Computed properties of Pb2Si5C (P3m1)

This crystal was built from Sn2Si5C (P3m1; itself made from Si by substitution) by replacing Sn by Pb.

How was it computed?
r2SCAN: meta-GGA DFT (VASP), gave the structure
HSE06: hybrid DFT (VASP), at the r2SCAN geometry

Computing times, on virtual CPUs of a shared AMD EPYC server
Method | k-points | One run
r2SCAN (VASP) | 11×11×3 | not given
r2SCAN (GPAW) | 11×11×3 | 5.2 min on 4 CPUs
v2-sregTM (VASP) | 11×11×3 | not given
HSE06 (VASP) | 12×12×4 | not given
One run is the wall time to compute the 8-atom cell from scratch, at fixed geometry with those k-points, plus any analysis of its bands, orbitals and charges, which differs between methods. HSE06 (VASP) takes its exact exchange from every second k-point along each axis.

A machine-learned potential finds that this structure, once disturbed, distorts and gains at least 375 meV per atom. The formation energy's elemental references include diamond-cubic C. HSE06 tends to make a metal's bands too wide and its moments too large, so a GGA is often nearer to measurement. The density of states is a broadened average over interpolated bands, and can be 20% or more from the value at the Fermi level itself.

Where are the atoms?
The crystal is trigonal (P3m1). Its primitive cell in fractional coordinates:
a, b, c = 3.891, 3.891, 13.263 Å; α, β, γ = 90°, 90°, 120°
C 0.3333 0.6667 0.2208
Si 0.3333 0.6667 0.0795
Si 0.6667 0.3333 0.2559
Si 0.6667 0.3333 0.4323
Si 0.6667 0.3333 0.7806
Si 0.3333 0.6667 0.7251
Pb 0.3333 0.6667 0.5237
Pb 0.6667 0.3333 0.982

What does the calculation predict?
Formation energy (eV/atom): r2SCAN gives 0.670
Volume per atom (Å³): r2SCAN gives 21.74
Density of states at E_F (states/eV per atom): r2SCAN gives 0.29, HSE06 gives 0.20

It has no band gap in r2SCAN. It has none in HSE06 either. The machine-learned potential MACE-MPA-0 has no result, as its cell changes shape by over a third as it relaxes.

What is known of its stability?
In r2SCAN it is unstable against its elements.